Crystal record: Y3SbP2 (Immm)

Y3SbP2 was modelled from YSb (Fm-3m) by replacing 66.7% of the Sb by P in an ordered pattern.

How was it computed?
VASP relaxed the cell in PBEsol, with PBE PAW potentials (P, Y_sv, Sb), a 450 eV cutoff, Gaussian smearing of 0.1 eV. A copy was also relaxed with the machine-learned potential MACE-MPA-0.

Computing times, on virtual CPUs of a shared server
Method | k-points | One run
PBEsol (VASP) | 9×9×9 | 2.8 min on 1 CPU
r2SCAN+rVV10 (VASP) | 9×9×9 | 21 min on 2 CPUs
MACE-MPA-0 | n/a | under 1 s on 1 CPU
One run is the wall time to compute the 6-atom cell from scratch, at fixed geometry with those k-points, plus any analysis of its bands, orbitals and charges, which differs between methods.

The formation energy's elemental references include orthorhombic P. The plasma energy is the unscreened one, from the bands' slopes on the Fermi surface, which was sampled on a fine grid of its own, and not on the k-mesh. It is not the plasmon's energy, which is shifted by transitions between bands. Among metals that have been measured, Drude fits to optical data mostly come within 10% of such values for simple and noble metals. They are up to about 40% lower for transition metals and their compounds, and lower still for strongly correlated ones. The mean over directions is a root mean square. The product ρλ of resistivity and mean free path follows from the Fermi surface alone, which was sampled on a fine grid of its own, and not on the k-mesh. It assumes one mean free path λ for all electrons, and gives neither ρ nor λ by itself. The smaller it is, the less resistivity a thin film's or wire's surfaces add. As a guide to real films it is rough: among metals that have been measured, fits to resistivity against thickness match it for some, and are larger for most, at times tenfold. The mean over directions is a harmonic one.

Where are the atoms?
The crystal is orthorhombic (Immm). Its primitive cell in JSON:
{"lattice_angstrom": [[-2.8584, 0.0, -2.8584], [0.0, -5.816, 0.0], [-2.9264, 2.908, 5.7847]], "species": ["Y", "Y", "Y", "P", "P", "Sb"], "fractional": [[0.9849, 0.4849, 0.9697], [0.3485, 0.8485, 0.697], [0.6667, 0.1667, 0.3333], [0.0033, 0.0033, 0.0066], [0.33, 0.33, 0.6601], [0.6667, 0.6667, 0.3333]]}

What is known of its stability?
At 0 K, MACE-MPA-0 finds no imaginary vibration in a supercell of 24 atoms. Its PBEsol energy of mixing from YSb and YP in the Fm-3m structure is +54 meV/atom.

What does the calculation predict?
Property | Method and value
Formation energy (eV/atom) | PBEsol gives −1.464, MACE-MPA-0 gives −1.430
Volume per atom (Å³) | PBEsol gives 24.14, MACE-MPA-0 gives 25.10
Drude plasma energy (mean over directions), in eV | PBEsol gives 2.63
Resistivity times mean free path, ρλ (mean over directions), in 10⁻¹⁶ Ω m² | PBEsol gives 49.1

It has no band gap in PBEsol, and the states at the Fermi level are mainly Y d and Sb p.